Relaxed structures: Sn2CGe

Films of Sn2CGe with (11-20) faces were cut to different thicknesses. Each has the bulk's composition, and bare surfaces. Indices refer to the conventional cell of the ordered crystal (P3m1). The in-plane lattice was held at the bulk's, and all atoms relaxed.

The (11-20) surface of Sn2CGe (P3m1), 3.9 Å film, relaxed in PBE (GPAW):
8
Lattice="6.7037 0 0 0 6.8349 0 0 0 14.9725" pbc="T T F"
Ge 0.941 0.86 5.831
Sn 3.28 0.855 7.12
C 4.388 2.559 7.504
Sn 6.474 2.561 7.496
C 4.388 5.977 7.469
Sn 6.474 5.978 7.477
Sn 3.28 4.272 7.853
Ge 0.941 4.278 9.142

The (11-20) surface of Sn2CGe (P3m1), 5.9 Å film, relaxed in PBE (GPAW):
12
Lattice="6.7037 0 0 0 6.8349 0 0 0 16.945" pbc="T T F"
Ge 0.788 1.48 5.931
Sn 6.447 5.941 6.683
Sn 3.451 0.933 6.786
C 4.449 5.94 7.738
Sn 6.439 1.837 8.473
C 4.253 2.182 8.473
Sn 3.427 4.131 8.473
Ge 0.859 4.27 8.473
C 4.449 5.94 9.207
Sn 3.451 0.933 10.159
Sn 6.447 5.941 10.262
Ge 0.788 1.48 11.014

The (11-20) surface of Sn2CGe (P3m1), 7.9 Å film, relaxed in PBE (GPAW):
16
Lattice="6.7037 0 0 0 6.8349 0 0 0 18.9175" pbc="T T F"
Ge 0.837 1.415 5.721
Sn 6.436 6.001 6.712
Sn 3.216 0.848 7.017
C 4.366 5.89 7.095
Sn 6.486 2.07 8.208
C 4.252 2.22 8.421
Sn 3.66 4.44 8.546
Ge 0.915 4.456 8.507
Ge 0.915 1.038 10.41
Sn 3.66 1.022 10.372
C 4.252 5.637 10.496
Sn 6.486 5.487 10.71
C 4.366 2.473 11.822
Sn 3.216 4.266 11.901
Sn 6.436 2.584 12.206
Ge 0.837 4.833 13.197
